Tetragonal La2PtIn5Ga5 from first principles

La2PtIn5Ga5 was built from La2NiIn5Ga5 (I-4m2; itself made from Ce2NiGa10 by substitution) by replacing Ni by Pt.

How was it computed?
The geometry is from PBE (420 eV cutoff) under symmetry constraints. Values from the machine-learned potential PET-OMat-S and r2SCAN follow a separate relaxation.

Computing times, on virtual CPUs of a shared Intel Xeon (Granite Rapids) server
Method | k-points | One run
PBE | 7×7×7 | 4 min on 2 CPUs
r2SCAN | 7×7×7 | 1.9 min on 4 CPUs
PET-OMat-S | n/a | under 1 s on 1 CPU
One run is the wall time to compute the 13-atom cell from scratch, at fixed geometry with those k-points, plus any analysis of its bands, orbitals and charges, which differs between methods.

A machine-learned potential finds that this structure, once disturbed, distorts and gains at least 7 meV per atom. The density of states is a broadened average over interpolated bands, and can be 20% or more from the value at the Fermi level itself.

Where are the atoms?
The crystal is tetragonal, I-4m2 (No. 119), with a = 4.663 Å, c = 29.218 Å. Its sites are Pt 2b (0, 0, 1/2); Ga 2d (1/2, 0, 1/4), 4f (0, 1/2, 0.0446), 4f (1/2, 0, 0.0446); In 4e (0, 0, 0.1925), 2c (0, 1/2, 1/4), 4e (0, 0, 0.0976); La 4e (0, 0, 0.3760).

What does the calculation predict?
Property | Method and value
Formation energy (eV/atom) | PBE gives −0.378, PET-OMat-S gives −0.391, r2SCAN gives −0.473
Volume per atom (Å³) | PBE gives 24.44, PET-OMat-S gives 24.48, r2SCAN gives 23.57
Density of states within 0.4 eV of E_F (states/eV per atom) | PBE gives 0.37, r2SCAN gives 0.28

It has no band gap in PBE.

What is known of its stability?
At 0 K, PET-OMat-S finds a vibration that is very soft or unstable.